Relaxed structures: Lu2C3N6

A uniaxial stress strained Lu2C3N6 along [1-100]. Positive strain is tensile. Indices refer to the conventional cell of the ordered crystal (R-3c). The atoms and the rest of the lattice relaxed, so that the only stress is the imposed one.

Lu2C3N6 (R-3c), -0.8% uniaxial strain along [1-100], relaxed in r2SCAN:
{"group": "C2/c", "cell": {"a": 10.77, "b": 6.297, "c": 10.468, "beta": 110.15}, "sites": [["C", "4e", 0, 0.4543, 0.25], ["C", "8f", 0.1487, 0.1011, 0.7501], ["Lu", "8f", 0.085, 0.2499, 0.0075], ["N", "8f", 0.0033, 0.4578, 0.3677], ["N", "8f", 0.0901, 0.0483, 0.6324], ["N", "8f", 0.2037, 0.1575, 0.8678]]}

Lu2C3N6 (R-3c), -0.8% uniaxial strain along [1-100], relaxed in PBEsol:
{"group": "C2/c", "cell": {"a": 10.731, "b": 6.273, "c": 10.459, "beta": 110.06}, "sites": [["C", "4e", 0, 0.457, 0.25], ["C", "8f", 0.1473, 0.1026, 0.7501], ["Lu", "8f", 0.0851, 0.2499, 0.0078], ["N", "8f", 0.0016, 0.4601, 0.3679], ["N", "8f", 0.0879, 0.0468, 0.6324], ["N", "8f", 0.2035, 0.1615, 0.8678]]}

Lu2C3N6 (R-3c), +0.8% uniaxial strain along [1-100], relaxed in r2SCAN:
{"group": "C2/c", "cell": {"a": 10.944, "b": 6.241, "c": 10.463, "beta": 110.33}, "sites": [["C", "4e", 0, 0.4526, 0.25], ["C", "8f", 0.1479, 0.1023, 0.7499], ["Lu", "8f", 0.0867, 0.2501, 0.0078], ["N", "8f", 0.0026, 0.4563, 0.3677], ["N", "8f", 0.0882, 0.0499, 0.6322], ["N", "8f", 0.204, 0.1582, 0.8677]]}

Lu2C3N6 (R-3c), +0.8% uniaxial strain along [1-100], relaxed in PBEsol:
{"group": "C2/c", "cell": {"a": 10.904, "b": 6.218, "c": 10.455, "beta": 110.28}, "sites": [["C", "4e", 0, 0.4554, 0.25], ["C", "8f", 0.1465, 0.1036, 0.7499], ["Lu", "8f", 0.0868, 0.2501, 0.0081], ["N", "8f", 0.0008, 0.4587, 0.3677], ["N", "8f", 0.0862, 0.0483, 0.6321], ["N", "8f", 0.2037, 0.1622, 0.8678]]}

Lu2C3N6 (R-3c), +1.6% uniaxial strain along [1-100], relaxed in r2SCAN:
{"group": "C2/c", "cell": {"a": 11.031, "b": 6.214, "c": 10.46, "beta": 110.43}, "sites": [["C", "4e", 0, 0.4518, 0.25], ["C", "8f", 0.1475, 0.1029, 0.7498], ["Lu", "8f", 0.0875, 0.2503, 0.0079], ["N", "8f", 0.0023, 0.4555, 0.3676], ["N", "8f", 0.0874, 0.0506, 0.6321], ["N", "8f", 0.2041, 0.1586, 0.8677]]}

Lu2C3N6 (R-3c), +1.6% uniaxial strain along [1-100], relaxed in PBEsol:
{"group": "C2/c", "cell": {"a": 10.991, "b": 6.19, "c": 10.452, "beta": 110.4}, "sites": [["C", "4e", 0, 0.4545, 0.25], ["C", "8f", 0.1461, 0.1042, 0.7498], ["Lu", "8f", 0.0876, 0.2503, 0.0082], ["N", "8f", 0.0004, 0.4579, 0.3676], ["N", "8f", 0.0854, 0.049, 0.632], ["N", "8f", 0.2038, 0.1625, 0.8678]]}

Lu2C3N6 (R-3c), +1.6% uniaxial strain along [1-100], other dimensions held, relaxed in r2SCAN:
{"group": "C2/c", "cell": {"a": 11.031, "b": 6.268, "c": 10.487, "beta": 110.53}, "sites": [["C", "4e", 0, 0.4536, 0.25], ["C", "8f", 0.1471, 0.1029, 0.75], ["Lu", "8f", 0.087, 0.2502, 0.0083], ["N", "8f", 0.0016, 0.4573, 0.3672], ["N", "8f", 0.0873, 0.0495, 0.6325], ["N", "8f", 0.2035, 0.1597, 0.8675]]}

Lu2C3N6 (R-3c), +1.6% uniaxial strain along [1-100], other dimensions held, relaxed in PBEsol:
{"group": "C2/c", "cell": {"a": 10.991, "b": 6.246, "c": 10.477, "beta": 110.47}, "sites": [["C", "4e", 0, 0.4563, 0.25], ["C", "8f", 0.1458, 0.1042, 0.75], ["Lu", "8f", 0.0871, 0.2502, 0.0086], ["N", "8f", 0, 0.4596, 0.1327], ["N", "8f", 0.0853, 0.0481, 0.6324], ["N", "8f", 0.2032, 0.1635, 0.8676]]}
